Computed properties of Au2NiAg3In2 (C222)

This crystal was built from AuAg2In (I-4m2) by replacing 25% of the Ag by Ni in an ordered pattern.

Method
PBEsol: plane-wave DFT, gave the structure
SevenNet-0: machine-learned potential, relaxed for itself
r2SCAN: meta-GGA DFT, relaxed for itself

Computing times, on virtual CPUs of a shared AMD EPYC server
Method | k-points | One run
PBEsol | 8×8×7 | 78 s on 1 CPU
r2SCAN | 8×8×7 | 71 s on 1 CPU
SevenNet-0 | n/a | under 1 s on 1 CPU
PBEsol+DMFT (w2dynamics) | 8×8×6 | not given
One run is the wall time to compute the 8-atom cell from scratch, at fixed geometry with those k-points, plus any analysis of its bands, orbitals and charges, which differs between methods. DMFT's k-points and times are for primitive cells, which can have fewer atoms, and one run covers its bands and all the iterations of its loop.

PBEsol: This metal's shear constants change too much with the k-mesh or smearing to give. The properties listed below are for a state with no moment on Ni. The density of states is a broadened average over interpolated bands, and can be 20% or more from the value at the Fermi level itself.

Structure
{"space_group": "C222 (No. 21)", "abc_angstrom": [5.844, 7.83, 5.901], "angles": [90, 90, 90], "sites": [["Ni", "2a", 0, 0, 0], ["Ag", "2c", 0, 0.5, 0.5], ["Ag", "4k", 0.25, 0.75, 0.2496], ["In", "4k", 0.25, 0.25, 0.2348], ["Au", "2b", 0, 0.5, 0], ["Au", "2d", 0, 0, 0.5]]}

Stability
At 0 K, PBEsol finds no imaginary vibration at the zone centre. Its PBEsol energy of mixing from AuAg2In and AuNi2In in the I-4m2 structure is +34 meV/atom.

Properties
Property | Method and value
Formation energy (eV/atom) | PBEsol gives −0.074, SevenNet-0 gives −0.067, r2SCAN gives −0.062
Volume per atom (Å³) | PBEsol gives 16.88, SevenNet-0 gives 18.03, r2SCAN gives 17.34
Bulk modulus (GPa) | PBEsol gives 129, SevenNet-0 gives 97, r2SCAN gives 117
Density of states within 0.4 eV of E_F (states/eV per atom) | PBEsol gives 0.40, r2SCAN gives 0.39

It has no band gap in PBEsol, and the states at the Fermi level are mainly Ni d and In p. Dynamical mean-field theory (PBEsol+DMFT in w2dynamics; U = 8.5 eV and J = 0.93 eV on Ni d) describes the paramagnet at 600 K. Such results depend on U and J. The paramagnet is a Fermi liquid. It has a mass enhancement of 1.4 and no large unscreened d moment.